Relaxed structures: SnGe

In SnGe, one Ge atom in 15 (site 1 of 5) was replaced by P or Sb. All runs used one cell of 30 atoms, in which the atoms and the lattice relaxed.

SnGe (Cm), relaxed in PBEsol:
{"group": "Cm", "cell": {"a": 7.48, "b": 4.32, "c": 18.007, "beta": 97.99}, "sites": [["Ge", "2a", 0.0004, 0, 0.0012], ["Ge", "2a", 0.1473, 0, 0.4416], ["Ge", "2a", 0.3008, 0.5, 0.4025], ["Ge", "2a", 0.347, 0, 0.0407], ["Ge", "2a", 0.4544, 0.5, 0.8629], ["Sn", "2a", 0.0517, 0.5, 0.6549], ["Sn", "2a", 0.1043, 0.5, 0.8131], ["Sn", "2a", 0.1965, 0, 0.59], ["Sn", "2a", 0.2515, 0.5, 0.2541], ["Sn", "2a", 0.3962, 0, 0.189]]}

P substituting for Ge (site 1 of 5) in SnGe (Cm), 1 in 15, relaxed in PBEsol:
30
Lattice="0.0072 -7.506 0 -6.5112 3.7592 0 2.1703 -1.253 -17.6883" pbc="T T T"
Ge 0.004 -5.002 -15.267
Ge -2.17 -1.249 -15.267
Ge -4.341 2.506 -15.342
Sn -4.34 -2.498 -14.423
Sn 0 -2.498 -14.423
Sn -2.172 1.254 -14.423
Sn -4.337 -2.525 -11.6
Sn 0.025 -2.487 -11.6
Sn -2.183 1.26 -11.6
Sn -2.149 -3.743 -10.461
Sn -4.337 -0.014 -10.461
Sn -0.014 0.008 -10.441
Ge -2.159 -3.749 -7.815
Ge -4.337 -0.002 -7.815
Ge -0.004 0.002 -7.789
Ge 0.004 -4.994 -7.107
Ge -2.177 -1.253 -7.107
Ge -4.332 2.501 -7.123
Sn 0.005 -4.982 -4.459
Sn -2.187 -1.26 -4.459
Sn -4.32 2.494 -4.474
Sn -4.365 -2.517 -3.321
Sn 0.004 -2.468 -3.321
Sn -2.148 1.24 -3.318
Ge -4.379 -2.528 -0.672
Ge 0.007 -2.45 -0.672
Ge -2.127 1.228 -0.668
Ge -2.168 -3.748 -0.031
Ge -4.342 0.005 -0.031
P -0.002 0.001 -0.036

Sb substituting for Ge (site 1 of 5) in SnGe (Cm), 1 in 15, relaxed in PBEsol:
30
Lattice="0.0072 -7.562 0.0001 -6.5597 3.7872 -0.0001 2.186 -1.2621 -17.7933" pbc="T T T"
Ge 0.005 -5.042 -15.338
Ge -2.184 -1.258 -15.338
Ge -4.373 2.525 -15.212
Sn -4.369 -2.487 -14.443
Sn -0.023 -2.535 -14.443
Sn -2.164 1.249 -14.442
Sn -4.365 -2.512 -11.618
Sn 0 -2.526 -11.618
Sn -2.183 1.261 -11.617
Sn -2.185 -3.78 -10.498
Sn -4.372 0.008 -10.498
Sn 0.002 -0.001 -10.507
Ge 0.003 -0.002 -7.859
Ge -2.18 -3.78 -7.848
Ge -4.369 0.004 -7.849
Ge 0.005 -5.046 -7.175
Ge -2.18 -1.256 -7.175
Ge -4.377 2.527 -7.173
Sn 0.004 -5.044 -4.524
Sn -2.182 -1.256 -4.524
Sn -4.375 2.526 -4.523
Sn -4.365 -2.512 -3.413
Sn 0 -2.525 -3.413
Sn -2.194 1.267 -3.412
Ge 0.004 -2.683 -0.769
Ge -4.227 -2.437 -0.77
Ge -2.325 1.342 -0.768
Sb -0.002 0.001 -0.069
Ge -2.185 -3.777 -0.015
Ge -4.374 0.006 -0.015
